Relaxed structures: C2GeSi5

Films of C2GeSi5 with (010) faces were cut to different thicknesses. Each has the bulk's composition, and bare surfaces. Indices refer to the conventional cell of the ordered crystal (Cm). On the hexagonal axes of the simpler crystal in which Si and Ge aren't told apart, (010) is of the type {11-20}. The in-plane lattice was held at the bulk's, and all atoms relaxed.

The (010) surface of C2GeSi5 (Cm), 3.5 Å film, relaxed in PBE:
8
Lattice="4.9137 0.0044 0 -0.1824 7.1151 0 0 0 16.1948" pbc="T T F"
Si 2.386 1.911 6.841
Si 3.506 6.948 6.841
C 0.319 0.157 8.097
C 0.876 1.569 8.097
Ge 4.314 3.118 8.097
Si 1.631 5.916 8.097
Si 2.386 1.911 9.353
Si 3.506 6.948 9.354

The (010) surface of C2GeSi5 (Cm), 7.1 Å film, relaxed in PBE:
16
Lattice="4.9137 0.0044 0 -0.1824 7.1151 0 0 0 19.7354" pbc="T T F"
Si 3.467 6.78 6.887
Si 2.6 1.757 7.21
Ge 4.585 3.328 7.898
Si 1.297 5.814 7.913
C 0.903 1.618 8.111
C 0.263 0.224 8.176
Si 3.784 0.077 9.531
Si 2.208 1.765 9.667
Si 2.117 5.323 10.069
Si 3.693 3.634 10.204
C 0.172 3.781 11.559
C 0.812 5.176 11.624
Si 1.388 2.256 11.822
Ge 4.494 6.885 11.838
Si 2.509 5.315 12.525
Si 3.558 3.223 12.849

The (010) surface of C2GeSi5 (Cm), 10.6 Å film, relaxed in PBE:
24
Lattice="4.9137 0.0044 0 -0.1824 7.1151 0 0 0 23.276" pbc="T T F"
Si 3.498 6.822 6.783
Si 2.606 1.766 7.23
Ge 4.687 3.403 7.761
Si 1.415 5.927 7.994
C 0.915 1.621 8.119
C 0.252 0.241 8.205
Si 3.522 7.11 9.481
Si 2.299 1.831 9.717
Si 3.803 3.656 10.032
Si 2.066 5.159 10.078
Si 0.952 1.94 11.638
C 0.017 3.7 11.638
C 0.92 5.058 11.638
Ge 4.579 6.779 11.638
Si 3.803 3.656 13.244
Si 2.066 5.159 13.198
Si 2.299 1.831 13.559
Si 3.522 7.11 13.795
C 0.252 0.241 15.071
C 0.915 1.621 15.157
Si 1.415 5.927 15.283
Ge 4.687 3.403 15.515
Si 2.606 1.766 16.046
Si 3.498 6.822 16.493

The (010) surface of C2GeSi5 (Cm), 14.2 Å film, relaxed in PBE:
32
Lattice="4.9137 0.0044 0 -0.1824 7.1151 0 0 0 26.8166" pbc="T T F"
Si 3.717 6.913 6.776
Si 2.924 1.933 7.183
Ge -0.023 3.586 7.811
C 1.203 1.855 8.028
C 0.564 0.456 8.126
Si 1.731 6.11 8.179
Si 3.941 0.249 9.246
Si 2.274 1.9 9.688
Si 3.706 3.711 9.99
Si 2.139 5.378 10.47
Si 0.735 1.728 11.493
C 4.765 3.515 11.598
Ge 4.21 6.479 11.581
C 0.693 4.87 11.742
Si 3.418 3.283 13.038
Si 1.853 4.99 13.326
Si 1.944 1.433 13.49
Si 3.326 6.841 13.778
C 0.784 1.313 15.075
Ge 4.302 2.921 15.235
C 4.674 7.072 15.218
Si 0.644 5.286 15.323
Si 2.23 1.82 16.347
Si 3.797 0.154 16.827
Si 2.183 5.457 17.128
Si 3.85 3.807 17.571
Si 1.822 2.552 18.637
C 0.472 4.014 18.69
C 1.112 5.412 18.788
Ge 0.068 0.029 19.006
Si 2.833 5.49 19.633
Si 3.808 3.355 20.041
